Orthorhombic Br4ICl3 from first principles

Br4ICl3 was modelled from BrCl (Cmc21) by replacing 25% of the Cl by I in an ordered pattern.

We optimised the atoms and lattice with plane-wave rVV10 in VASP, keeping the symmetry. For comparison we relaxed it with the hybrid HSE06+D3(BJ) (our DFT code) and the machine-learned potential PET-OMAD-S+D3(BJ).

Computing times, on virtual CPUs of a shared AMD EPYC server
Method | k-points | One run
rVV10 (VASP) | 6×6×6 | not given
r2SCAN+D3(BJ) (our DFT code) | 6×6×6 | 49 s on 1 CPU
HSE06+D3(BJ) (our DFT code) | 4×4×4 | 73 s on 2 CPUs
PET-OMAD-S+D3(BJ) | n/a | under 1 s on 1 CPU
One run is the wall time to compute the 8-atom cell from scratch, at fixed geometry with those k-points, plus any analysis of its bands, orbitals and charges, which differs between methods. Semilocal runs correct the energies, forces and stresses of HSE06+D3(BJ) (our DFT code) for a coarse k-mesh, and a single run's time leaves them out.

Spin-orbit coupling is left out of the properties listed below, though the crystal holds I. The formation energy's elemental references include the Br2 molecule and the I2 molecule. HSE06+D3(BJ) (our DFT code): In tests on layered crystals, this functional made a layer's own lattice about 1% too small, and put the layers about 3% too close. The HSE06+D3(BJ) k-mesh is coarse, which can put its gap about 0.05 eV off. The geometry comes from the rVV10 functional, which tends to make lattice constants too large, by up to about 3%.

The crystal is orthorhombic (Imm2). Its primitive cell in extended XYZ format, in Å:
8
Lattice="0 4.4957 0 0 0 -6.6513 -8.1656 2.2479 3.3256" pbc="T T T"
I -2.029 3.898 -3.326
Cl -2.029 1.435 0
Cl -6.278 5.229 -3.326
Cl -5.946 2.981 0
Br -8.09 4.528 0
Br -0.012 4.435 0
Br -4.134 2.28 -3.326
Br -4.046 4.435 0

Property | rVV10 | HSE06+D3(BJ) | PET-OMAD-S+D3(BJ)
Band gap (eV) | 1.14 | 2.38 | n/a
Formation energy (eV/atom) | −0.396 | −0.281 | −0.398
Volume per atom (Å³) | 30.52 | 30.53 | 27.84
Bulk modulus (GPa) | 15 | n/a | 13

In rVV10 the gap is indirect; the valence edge is mainly Br p, I p and Cl p; the conduction edge is mainly Br p and I p.

At 0 K, rVV10 finds no imaginary vibration at the zone centre, though HSE06+D3(BJ) finds it unstable, with imaginary vibration at the zone centre (down to 70i cm⁻¹). Its rVV10 energy of mixing from BrCl and BrI in the Cmcm structure is −16 meV/atom.